Relaxed structures: HfSnSeS3

A uniaxial stress strained a sheet of HfSnSeS3 in its plane, at right angles to a shortest lattice vector. Positive strain is tensile. The atoms and the rest of the lattice relaxed, so that the only stress is the imposed one.

A sheet of HfSnSeS3, -1.6% uniaxial strain in its plane, at right angles to a shortest lattice vector, relaxed in PBE (GPAW):
12
Lattice="6.4199 -3.706 0 0 7.4119 0 0 0 15.9851" pbc="T T F"
Se 5.386 -1.853 6.345
S 2.205 -0.01 6.541
S 5.358 1.853 6.541
S 2.205 3.716 6.541
Hf 3.21 -1.853 7.993
Sn 0 0 7.993
Hf 3.21 1.853 7.993
Sn 0 3.706 7.993
S 4.215 -0.01 9.444
S 1.062 1.853 9.444
S 4.215 3.716 9.444
Se 1.034 5.559 9.64

A sheet of HfSnSeS3, -0.8% uniaxial strain in its plane, at right angles to a shortest lattice vector, relaxed in PBE (GPAW):
12
Lattice="6.4721 -3.7002 0 0 7.4004 0 0 0 15.9851" pbc="T T F"
Se 5.428 -1.85 6.351
S 2.22 -0.01 6.546
S 5.399 1.85 6.547
S 2.22 3.711 6.546
Hf 3.236 -1.85 7.993
Sn 0 0 7.993
Hf 3.236 1.85 7.993
Sn 0 3.7 7.993
S 4.252 -0.01 9.439
S 1.073 1.85 9.438
S 4.252 3.711 9.439
Se 1.044 5.55 9.634

A sheet of HfSnSeS3, +0.8% uniaxial strain in its plane, at right angles to a shortest lattice vector, relaxed in PBE (GPAW):
12
Lattice="6.5765 -3.69 0 0 7.38 0 0 0 15.9851" pbc="T T F"
Se 5.512 -1.845 6.362
S 2.251 -0.011 6.558
S 5.48 1.845 6.56
S 2.251 3.701 6.558
Hf 3.288 -1.845 7.993
Sn 0 0 7.993
Hf 3.288 1.845 7.993
Sn 0 3.69 7.993
S 4.325 -0.011 9.427
S 1.097 1.845 9.425
S 4.325 3.701 9.427
Se 1.064 5.535 9.623

A sheet of HfSnSeS3, +1.6% uniaxial strain in its plane, at right angles to a shortest lattice vector, relaxed in PBE (GPAW):
12
Lattice="6.6287 -3.6855 0 0 7.371 0 0 0 15.9851" pbc="T T F"
Se 5.555 -1.843 6.368
S 2.268 -0.011 6.564
S 5.521 1.843 6.566
S 2.268 3.696 6.564
Hf 3.314 -1.843 7.993
Sn 0 0 7.993
Hf 3.314 1.843 7.993
Sn 0 3.686 7.993
S 4.361 -0.011 9.421
S 1.108 1.843 9.419
S 4.361 3.696 9.421
Se 1.074 5.528 9.617

A sheet of HfSnSeS3, +1.6% uniaxial strain in its plane, at right angles to a shortest lattice vector, other dimensions held, relaxed in PBE (GPAW):
12
Lattice="6.6287 -3.6949 0 0 7.3898 0 0 0 15.9851" pbc="T T F"
Se 5.555 -1.847 6.37
S 2.268 -0.011 6.566
S 5.521 1.847 6.568
S 2.268 3.706 6.566
Hf 3.314 -1.847 7.993
Sn 0 0 7.993
Hf 3.314 1.847 7.993
Sn 0 3.695 7.993
S 4.36 -0.011 9.419
S 1.107 1.847 9.417
S 4.36 3.706 9.419
Se 1.074 5.542 9.615
